Relaxed structures: AuInSeTe

In AuInSeTe, one In atom in 7 was replaced by Cd, Hg or Pb. All runs used one cell of 28 atoms, in which the atoms and the lattice relaxed.

Cd substituting for In in AuInSeTe (R3m), 1 in 7, relaxed in PBE (VASP):
{"group": "R3", "cell": {"a": 11.94, "c": 21.837}, "sites": [["Au", "3a", 0, 0, 0.4464], ["Au", "9b", 0.0469, 0.2385, 0.106], ["Au", "9b", 0.1433, 0.7131, 0.4419], ["Cd", "3a", 0, 0, 0.927], ["In", "9b", 0.046, 0.2393, 0.592], ["In", "9b", 0.1448, 0.717, 0.924], ["Se", "3a", 0, 0, 0.3016], ["Se", "9b", 0.0491, 0.2437, 0.9708], ["Se", "9b", 0.141, 0.7133, 0.3021], ["Te", "3a", 0, 0, 0.7974], ["Te", "9b", 0.0486, 0.2393, 0.4619], ["Te", "9b", 0.1428, 0.7134, 0.7938]]}

Hg substituting for In in AuInSeTe (R3m), 1 in 7, relaxed in PBE (VASP):
{"group": "R3", "cell": {"a": 11.942, "c": 21.831}, "sites": [["Au", "3a", 0, 0, 0.4482], ["Au", "9b", 0.0471, 0.2387, 0.1048], ["Au", "9b", 0.142, 0.713, 0.4406], ["Hg", "3a", 0, 0, 0.922], ["In", "9b", 0.0445, 0.2392, 0.5929], ["In", "9b", 0.1461, 0.7179, 0.9247], ["Se", "3a", 0, 0, 0.3025], ["Se", "9b", 0.0495, 0.2455, 0.9718], ["Se", "9b", 0.1397, 0.712, 0.3025], ["Te", "3a", 0, 0, 0.7934], ["Te", "9b", 0.0485, 0.2395, 0.4628], ["Te", "9b", 0.1433, 0.7135, 0.7945]]}

Pb substituting for In in AuInSeTe (R3m), 1 in 7, relaxed in PBE (VASP):
{"group": "R3", "cell": {"a": 12.018, "c": 22.015}, "sites": [["Au", "3a", 0, 0, 0.4435], ["Au", "9b", 0.0457, 0.2374, 0.1041], ["Au", "9b", 0.1457, 0.7141, 0.4546], ["In", "9b", 0.036, 0.229, 0.5882], ["In", "9b", 0.1454, 0.7112, 0.9194], ["Pb", "3a", 0, 0, 0.9493], ["Se", "3a", 0, 0, 0.2977], ["Se", "9b", 0.0556, 0.2756, 0.9695], ["Se", "9b", 0.137, 0.7062, 0.298], ["Te", "3a", 0, 0, 0.8099], ["Te", "9b", 0.0468, 0.2379, 0.4595], ["Te", "9b", 0.1421, 0.7128, 0.7899]]}
